Relaxed structures: Pb3HfTi2O9

In Pb3HfTi2O9, every Ti atom was replaced by Zr, Nb or Sn. Each began in the structure of Pb3HfTi2O9, and the atoms and the lattice relaxed within its symmetry.

Pb3HfTi2O9 (Cmmm), unstable to distortion according to a learned potential, relaxed in PBEsol (VASP):
{"group": "Cmmm", "cell": {"a": 5.631, "b": 16.889, "c": 4.006}, "sites": [["Hf", "2c", 0, 0.5, 0.5], ["O", "2b", 0, 0.5, 0], ["O", "4f", 0.25, 0.25, 0.5], ["O", "4i", 0, 0.1721, 0], ["O", "8q", 0.2385, 0.0859, 0.5], ["Pb", "2a", 0, 0, 0], ["Pb", "4i", 0, 0.3229, 0], ["Ti", "4j", 0, 0.1661, 0.5]]}

Pb3HfZr2O9 (Cmmm), unstable to distortion according to a learned potential, relaxed in PBEsol (VASP):
{"group": "Cmmm", "cell": {"a": 5.839, "b": 17.642, "c": 4.114}, "sites": [["Hf", "2c", 0, 0.5, 0.5], ["O", "2b", 0, 0.5, 0], ["O", "4f", 0.25, 0.25, 0.5], ["O", "4i", 0, 0.1767, 0], ["O", "8q", 0.2459, 0.0816, 0.5], ["Pb", "2a", 0, 0, 0], ["Pb", "4i", 0, 0.3217, 0], ["Zr", "4j", 0, 0.1637, 0.5]]}

Pb3HfNb2O9 (Cmmm), relaxed in PBEsol (VASP):
{"group": "Cmmm", "cell": {"a": 5.787, "b": 17.119, "c": 4.056}, "sites": [["Hf", "2c", 0, 0.5, 0.5], ["Nb", "4j", 0, 0.1696, 0.5], ["O", "2b", 0, 0.5, 0], ["O", "4f", 0.25, 0.25, 0.5], ["O", "4i", 0, 0.1681, 0], ["O", "8q", 0.248, 0.0855, 0.5], ["Pb", "2a", 0, 0, 0], ["Pb", "4i", 0, 0.336, 0]]}

Pb3HfSn2O9 (Cmmm), unstable to distortion according to a learned potential, relaxed in PBEsol (VASP):
{"group": "Cmmm", "cell": {"a": 5.767, "b": 17.334, "c": 4.098}, "sites": [["Hf", "2c", 0, 0.5, 0.5], ["O", "2b", 0, 0.5, 0], ["O", "4f", 0.25, 0.25, 0.5], ["O", "4i", 0, 0.1724, 0], ["O", "8q", 0.2468, 0.083, 0.5], ["Pb", "2a", 0, 0, 0], ["Pb", "4i", 0, 0.3271, 0], ["Sn", "4j", 0, 0.1657, 0.5]]}

Pb3HfNb2O9 (Cmmm), held on the lattice of Pb3HfTi2O9, relaxed in PBEsol (VASP):
{"group": "Cmmm", "cell": {"a": 5.631, "b": 16.89, "c": 4.006}, "sites": [["Hf", "2c", 0, 0.5, 0.5], ["Nb", "4j", 0, 0.1692, 0.5], ["O", "2b", 0, 0.5, 0], ["O", "4f", 0.25, 0.25, 0.5], ["O", "4i", 0, 0.1676, 0], ["O", "8q", 0.248, 0.0854, 0.5], ["Pb", "2a", 0, 0, 0], ["Pb", "4i", 0, 0.3359, 0]]}
